Relaxed structures: MgV4AlC2

One point defect at a time was put into MgV4AlC2: C vacancy; Al vacancy; Al-on-V antisite (site 1 of 2). The perfect cell has 32 atoms. Its lattice was held, and the atoms relaxed.

A neutral C vacancy in MgV4AlC2 (P-6m2), 32-atom cell, relaxed in r2SCAN:
{"group": "P3m1", "cell": {"a": 5.835, "c": 13.571}, "sites": [["Al", "1b", "1/3", "2/3", 0.4978], ["Al", "3d", 0.3334, 0.1667, 0.4998], ["C", "1a", 0, 0, 0.7414], ["C", "3d", 0.5002, 0.0004, 0.7414], ["C", "3d", 0.5008, 0.0015, 0.2572], ["Mg", "1c", "2/3", "1/3", 0.0045], ["Mg", "3d", 0.1668, 0.3337, 0.9993], ["V", "1b", "1/3", "2/3", 0.181], ["V", "1b", "1/3", "2/3", 0.8203], ["V", "1c", "2/3", "1/3", 0.3389], ["V", "1c", "2/3", "1/3", 0.6585], ["V", "3d", 0.1661, 0.3323, 0.3417], ["V", "3d", 0.1669, 0.3338, 0.6582], ["V", "3d", 0.312, 0.156, 0.1816], ["V", "3d", 0.3338, 0.1669, 0.8204]]}

A neutral C vacancy in MgV4AlC2 (P-6m2), 32-atom cell, relaxed in PBEsol:
{"group": "P3m1", "cell": {"a": 5.821, "c": 13.456}, "sites": [["Al", "1b", "1/3", "2/3", 0.4982], ["Al", "3d", 0.3329, 0.1665, 0.4998], ["C", "1a", 0, 0, 0.7414], ["C", "3d", 0.5002, 0.0004, 0.7414], ["C", "3d", 0.5007, 0.0013, 0.2573], ["Mg", "1c", "2/3", "1/3", 0.0042], ["Mg", "3d", 0.1667, 0.3335, 0.9993], ["V", "1b", "1/3", "2/3", 0.1811], ["V", "1b", "1/3", "2/3", 0.8197], ["V", "1c", "2/3", "1/3", 0.3387], ["V", "1c", "2/3", "1/3", 0.6594], ["V", "3d", 0.1666, 0.3332, 0.3413], ["V", "3d", 0.1668, 0.3336, 0.659], ["V", "3d", 0.3147, 0.1573, 0.1813], ["V", "3d", 0.3334, 0.1667, 0.8202]]}

A neutral Al vacancy in MgV4AlC2 (P-6m2), 32-atom cell, relaxed in r2SCAN:
{"group": "P-6m2", "cell": {"a": 5.835, "c": 13.571}, "sites": [["Al", "3k", 0.5, 0, 0.5], ["C", "2i", "2/3", "1/3", 0.2637], ["C", "6n", 0.1671, 0.3341, 0.2594], ["Mg", "1c", "1/3", "2/3", 0], ["Mg", "3j", 0.3334, 0.1667, 0], ["V", "2g", 0, 0, 0.181], ["V", "2h", "1/3", "2/3", 0.3415], ["V", "6n", 0.3292, 0.1646, 0.3423], ["V", "6n", 0.5012, 0.0024, 0.1809]]}

A neutral Al vacancy in MgV4AlC2 (P-6m2), 32-atom cell, relaxed in PBEsol:
{"group": "P-6m2", "cell": {"a": 5.821, "c": 13.456}, "sites": [["Al", "3k", 0.0004, 0.5002, 0.5], ["C", "2i", "2/3", "1/3", 0.263], ["C", "6n", 0.1669, 0.3338, 0.2597], ["Mg", "1c", "1/3", "2/3", 0], ["Mg", "3j", 0.3333, 0.1667, 0], ["V", "2g", 0, 0, 0.1815], ["V", "2h", "1/3", "2/3", 0.341], ["V", "6n", 0.3307, 0.1653, 0.3418], ["V", "6n", 0.5008, 0.0016, 0.1812]]}

A neutral Al-on-V antisite (site 1 of 2) in MgV4AlC2 (P-6m2), 32-atom cell, relaxed in r2SCAN:
{"group": "P3m1", "cell": {"a": 5.835, "c": 13.571}, "sites": [["Al", "1a", 0, 0, 0.4997], ["Al", "1b", "1/3", "2/3", 0.3415], ["Al", "3d", 0.5006, 0.0013, 0.5027], ["C", "1c", "2/3", "1/3", 0.2591], ["C", "1c", "2/3", "1/3", 0.743], ["C", "3d", 0.1638, 0.3276, 0.256], ["C", "3d", 0.1668, 0.3336, 0.7423], ["Mg", "1b", "1/3", "2/3", 0.0004], ["Mg", "3d", 0.3336, 0.1668, 0.9994], ["V", "1a", 0, 0, 0.1763], ["V", "1a", 0, 0, 0.8216], ["V", "1b", "1/3", "2/3", 0.6587], ["V", "3d", 0.001, 0.5005, 0.8212], ["V", "3d", 0.3302, 0.1651, 0.3397], ["V", "3d", 0.3334, 0.1667, 0.6599], ["V", "3d", 0.5005, 0.0009, 0.1786]]}

A neutral Al-on-V antisite (site 1 of 2) in MgV4AlC2 (P-6m2), 32-atom cell, relaxed in PBEsol:
{"group": "P3m1", "cell": {"a": 5.821, "c": 13.456}, "sites": [["Al", "1a", 0, 0, 0.5], ["Al", "1b", "1/3", "2/3", 0.3414], ["Al", "3d", 0.5009, 0.0017, 0.503], ["C", "1c", "2/3", "1/3", 0.2589], ["C", "1c", "2/3", "1/3", 0.7431], ["C", "3d", 0.1639, 0.3278, 0.2559], ["C", "3d", 0.1668, 0.3336, 0.7424], ["Mg", "1b", "1/3", "2/3", 0.0002], ["Mg", "3d", 0.3337, 0.1668, 0.9992], ["V", "1a", 0, 0, 0.1759], ["V", "1a", 0, 0, 0.8213], ["V", "1b", "1/3", "2/3", 0.6598], ["V", "3d", 0.0008, 0.5004, 0.821], ["V", "3d", 0.3301, 0.1651, 0.3391], ["V", "3d", 0.3333, 0.1667, 0.6607], ["V", "3d", 0.5006, 0.0012, 0.1784]]}
